Relaxed structures: BaSnZr2O6

In BaSnZr2O6 at 4 GPa, every Ba atom was replaced by Ca, Ge or Sr. Each began in the structure of BaSnZr2O6, and the atoms and the lattice relaxed at 4 GPa within its symmetry.

CaSnZr2O6 (P4/mmm), at 4 GPa, relaxed in PBEsol (VASP):
{"group": "P4/mmm", "cell": {"a": 4.081, "c": 8.174}, "sites": [["Ca", "1a", 0, 0, 0], ["O", "1c", 0.5, 0.5, 0], ["O", "1d", 0.5, 0.5, 0.5], ["O", "4i", 0, 0.5, 0.2391], ["Sn", "1b", 0, 0, 0.5], ["Zr", "2h", 0.5, 0.5, 0.2476]]}

GeSnZr2O6 (P4/mmm), at 4 GPa, relaxed in PBEsol (VASP):
{"group": "P4/mmm", "cell": {"a": 4.08, "c": 8.159}, "sites": [["Ge", "1a", 0, 0, 0], ["O", "1c", 0.5, 0.5, 0], ["O", "1d", 0.5, 0.5, 0.5], ["O", "4i", 0, 0.5, 0.2456], ["Sn", "1b", 0, 0, 0.5], ["Zr", "2h", 0.5, 0.5, 0.2474]]}

SrSnZr2O6 (P4/mmm), at 4 GPa, relaxed in PBEsol (VASP):
{"group": "P4/mmm", "cell": {"a": 4.099, "c": 8.206}, "sites": [["O", "1c", 0.5, 0.5, 0], ["O", "1d", 0.5, 0.5, 0.5], ["O", "4i", 0, 0.5, 0.2441], ["Sn", "1b", 0, 0, 0.5], ["Sr", "1a", 0, 0, 0], ["Zr", "2h", 0.5, 0.5, 0.2498]]}
